Relaxed structures: BiSe2

Sheets with different numbers of (001) layers were taken from layered BiSe2, stacked as in the bulk. Each sheet stands free in vacuum, and its atoms and in-plane lattice relaxed.

BiSe2 (C2/m), relaxed in rVV10 (our DFT code):
{"group": "C2/m", "cell": {"a": 17.047, "b": 4.236, "c": 12.256, "beta": 127.97}, "sites": [["Bi", "4i", 0.1089, 0, 0.3924], ["Bi", "4i", 0.2003, 0, 0.0967], ["Se", "4i", 0.0369, 0.5, 0.941], ["Se", "4i", 0.0857, 0.5, 0.5439], ["Se", "4i", 0.1522, 0, 0.8336], ["Se", "4i", 0.2089, 0.5, 0.3413]]}

A sheet of BiSe2 (C2/m), 1 layer, relaxed in HSE06+D3 (VASP):
6
Lattice="8.0678 -0.1567 0 -1.012 4.072 0 0 0 16.2148" pbc="T T F"
Se 3.812 0.947 6.436
Se 0.156 2.201 7.138
Bi 4.864 3.371 7.707
Bi 2.192 0.545 8.508
Se 6.9 1.715 9.077
Se 3.244 2.968 9.779

A sheet of BiSe2 (C2/m), 1 layer, relaxed in rVV10 (our DFT code):
6
Lattice="8.1339 -0.1744 0 -1.0279 4.1362 0 0 0 16.2148" pbc="T T F"
Se 3.885 0.965 6.389
Se 0.106 2.222 7.072
Bi 4.922 3.419 7.72
Bi 2.184 0.543 8.495
Se 7 1.74 9.143
Se 3.221 2.996 9.826

A sheet of BiSe2 (C2/m), 1 layer, relaxed in r2SCAN+D3(BJ) (our DFT code):
6
Lattice="8.0531 -0.1628 0 -1.0131 4.0766 0 0 0 16.2148" pbc="T T F"
Se 3.797 0.944 6.43
Se 0.15 2.201 7.127
Bi 4.861 3.372 7.692
Bi 2.179 0.541 8.523
Se 6.89 1.712 9.088
Se 3.243 2.97 9.785

A sheet of BiSe2 (C2/m), 2 layers, relaxed in HSE06+D3 (VASP):
12
Lattice="8.4767 -0.0442 0 -1.0069 4.0514 0 0 0 20.9711" pbc="T T F"
Se 3.748 0.931 6.363
Se 0.461 2.265 7.298
Bi 5.034 3.402 7.258
Se 7.062 1.755 8.648
Bi 2.471 0.614 8.694
Se 3.816 3.099 9.579
Se 0.241 2.211 11.465
Se 3.459 0.86 12.413
Bi 6.348 3.728 12.355
Se 5.353 1.33 13.732
Bi 1.465 2.515 13.796
Se 0.151 0.038 14.673

A sheet of BiSe2 (C2/m), 2 layers, relaxed in rVV10 (our DFT code):
12
Lattice="8.6796 -0.0264 0 -1.0221 4.1129 0 0 0 20.9711" pbc="T T F"
Se 3.817 0.949 6.395
Bi 5.146 3.462 7.264
Se 0.533 2.316 7.36
Se 7.241 1.799 8.684
Bi 2.543 0.632 8.835
Se 3.975 3.171 9.695
Se 0.301 2.258 11.375
Bi 6.502 3.799 12.192
Se 3.495 0.869 12.387
Se 5.513 1.37 13.624
Bi 1.458 2.546 13.826
Se 0.084 0.021 14.637

A sheet of BiSe2 (C2/m), 2 layers, relaxed in r2SCAN+D3(BJ) (our DFT code):
12
Lattice="8.5023 -0.0345 0 -1.0053 4.0451 0 0 0 20.9711" pbc="T T F"
Se 3.71 0.922 6.403
Se 0.424 2.253 7.346
Bi 5.013 3.393 7.276
Se 7.041 1.75 8.704
Bi 2.434 0.605 8.764
Se 3.808 3.094 9.619
Se 0.32 2.227 11.43
Bi 6.412 3.741 12.257
Se 3.496 0.869 12.392
Se 5.428 1.349 13.668
Bi 1.51 2.523 13.799
Se 0.16 0.04 14.616

A sheet of BiSe2 (C2/m), 3 layers, relaxed in HSE06+D3 (VASP):
18
Lattice="8.5407 -0.0219 0 -1.0039 4.0394 0 0 0 25.8766" pbc="T T F"
Se 3.652 0.908 6.449
Bi 4.937 3.371 7.318
Se 0.357 2.233 7.401
Se 6.998 1.739 8.717
Bi 2.375 0.59 8.803
Se 3.74 3.074 9.648
Se 0.39 2.241 11.424
Bi 6.482 3.755 12.003
Se 3.443 0.856 12.465
Se 5.524 1.373 13.411
Bi 1.481 2.513 13.874
Se 0.037 0.009 14.452
Se 4.223 3.194 16.229
Bi 6.592 1.638 17.074
Se 1.97 0.489 17.159
Se 0.07 0.017 18.476
Bi 3.026 2.896 18.559
Se 5.316 1.321 19.428

A sheet of BiSe2 (C2/m), 3 layers, relaxed in rVV10 (our DFT code):
18
Lattice="8.7303 -0.0092 0 -1.02 4.1042 0 0 0 25.8766" pbc="T T F"
Se 3.686 0.916 6.434
Bi 5.005 3.423 7.309
Se 0.364 2.269 7.42
Se 7.121 1.77 8.748
Bi 2.398 0.596 8.884
Se 3.833 3.131 9.735
Se 0.44 2.288 11.399
Bi 6.632 3.827 11.912
Se 3.498 0.869 12.492
Se 5.671 1.409 13.385
Bi 1.518 2.556 13.965
Se 0 0 14.477
Se 4.317 3.252 16.142
Bi 6.771 1.683 16.993
Se 2.049 0.509 17.128
Se 0.076 0.019 18.456
Bi 3.145 2.96 18.568
Se 5.484 1.363 19.443

A sheet of BiSe2 (C2/m), 3 layers, relaxed in r2SCAN+D3(BJ) (our DFT code):
18
Lattice="8.5654 -0.0146 0 -1.0033 4.0372 0 0 0 25.8766" pbc="T T F"
Se 3.618 0.899 6.485
Bi 4.918 3.365 7.341
Se 0.323 2.224 7.442
Se 6.979 1.734 8.767
Bi 2.342 0.582 8.866
Se 3.731 3.071 9.693
Se 0.415 2.246 11.433
Bi 6.505 3.76 11.956
Se 3.443 0.856 12.489
Se 5.553 1.38 13.388
Bi 1.487 2.513 13.921
Se 0.015 0.004 14.444
Se 4.261 3.202 16.183
Bi 6.654 1.654 17.011
Se 2.016 0.501 17.11
Se 0.107 0.026 18.434
Bi 3.074 2.907 18.536
Se 5.377 1.336 19.391
